Relaxed structures: Cu3Al5

A uniaxial stress strained Cu3Al5 along [001]. Positive strain is tensile. Indices refer to the conventional cell of the ordered crystal (Pmm2). On the cubic axes of the simpler crystal in which Al and Cu aren't told apart, [001] is of the type <110>. The atoms and the rest of the lattice relaxed, so that the only stress is the imposed one.

Cu3Al5 (Pmm2), relaxed in PBE (VASP):
{"group": "Pmm2", "cell": {"a": 3.793, "b": 5.603, "c": 5.435}, "sites": [["Al", "1a", 0, 0, 0.5308], ["Al", "1b", 0, 0.5, 0.4995], ["Al", "1b", 0, 0.5, 0.9867], ["Al", "2h", 0.5, 0.2437, 0.2396], ["Cu", "1a", 0, 0, 0.0128], ["Cu", "2h", 0.5, 0.2538, 0.7454]]}

Cu3Al5 (Pmm2), -0.75% uniaxial strain along [001], relaxed in PBE (VASP):
{"group": "Pmm2", "cell": {"a": 3.793, "b": 5.643, "c": 5.393}, "sites": [["Al", "1a", 0, 0, 0.5303], ["Al", "1b", 0, 0.5, 0.4991], ["Al", "1b", 0, 0.5, 0.9874], ["Al", "2h", 0.5, 0.2433, 0.2398], ["Cu", "1a", 0, 0, 0.0138], ["Cu", "2h", 0.5, 0.254, 0.7449]]}

Cu3Al5 (Pmm2), -1.5% uniaxial strain along [001], relaxed in PBE (VASP):
{"group": "Pmm2", "cell": {"a": 3.795, "b": 5.675, "c": 5.352}, "sites": [["Al", "1a", 0, 0, 0.53], ["Al", "1b", 0, 0.5, 0.4988], ["Al", "1b", 0, 0.5, 0.988], ["Al", "2h", 0.5, 0.2428, 0.2399], ["Cu", "1a", 0, 0, 0.0147], ["Cu", "2h", 0.5, 0.2541, 0.7443]]}

Cu3Al5 (Pmm2), -2.25% uniaxial strain along [001], relaxed in PBE (VASP):
{"group": "Pmm2", "cell": {"a": 3.801, "b": 5.701, "c": 5.312}, "sites": [["Al", "1a", 0, 0, 0.5299], ["Al", "1b", 0, 0.5, 0.4985], ["Al", "1b", 0, 0.5, 0.9884], ["Al", "2h", 0.5, 0.2423, 0.2399], ["Cu", "1a", 0, 0, 0.0156], ["Cu", "2h", 0.5, 0.2541, 0.7439]]}

Cu3Al5 (Pmm2), -2.25% uniaxial strain along [001], other dimensions held, relaxed in PBE (VASP):
{"group": "Pmm2", "cell": {"a": 3.793, "b": 5.604, "c": 5.312}, "sites": [["Al", "1a", 0, 0, 0.5295], ["Al", "1b", 0, 0.5, 0.4984], ["Al", "1b", 0, 0.5, 0.9879], ["Al", "2h", 0.5, 0.2435, 0.2401], ["Cu", "1a", 0, 0, 0.0149], ["Cu", "2h", 0.5, 0.2535, 0.7446]]}
